Relaxed structures: TlI

Sheets with different numbers of (010) layers were taken from layered TlI, stacked as in the bulk. Each sheet stands free in vacuum, and its atoms and in-plane lattice relaxed.

TlI (Cmcm), relaxed in rev-vdW-DF2 (Quantum ESPRESSO):
{"group": "Cmcm", "cell": {"a": 4.588, "b": 12.951, "c": 5.258}, "sites": [["I", "4c", 0, 0.1339, 0.25], ["Tl", "4c", 0, 0.3921, 0.25]]}

A sheet of TlI (Cmcm), 1 layer, relaxed in rev-vdW-DF2 (Quantum ESPRESSO):
4
Lattice="4.9284 0 0 0 4.9284 0 0 0 16.6957" pbc="T T F"
Tl 3.696 2.464 6.61
I 1.232 0 6.777
I 3.696 2.464 9.919
Tl 1.232 0 10.086

A sheet of TlI (Cmcm), 2 layers, relaxed in rev-vdW-DF2 (Quantum ESPRESSO):
8
Lattice="5.0578 0 0 0 4.7673 0 0 0 23.1769" pbc="T T F"
Tl 3.793 2.384 6.535
I 1.264 0 6.819
I 3.793 2.384 9.838
Tl 1.264 0 10.151
Tl 3.793 0 13.026
I 1.264 2.384 13.339
I 3.793 0 16.358
Tl 1.264 2.384 16.642

A sheet of TlI (Cmcm), 4 layers, relaxed in rev-vdW-DF2 (Quantum ESPRESSO):
16
Lattice="5.1437 0 0 0 4.6852 0 0 0 36.1394" pbc="T T F"
Tl 3.858 2.343 6.514
I 1.286 0 6.794
I 3.858 2.343 9.819
Tl 1.286 0 10.132
Tl 3.858 0 12.971
I 1.286 2.343 13.321
I 3.858 0 16.31
Tl 1.286 2.343 16.662
Tl 3.858 2.343 19.477
I 1.286 0 19.829
I 3.858 2.343 22.818
Tl 1.286 0 23.168
Tl 3.858 0 26.008
I 1.286 2.343 26.32
I 3.858 0 29.345
Tl 1.286 2.343 29.625
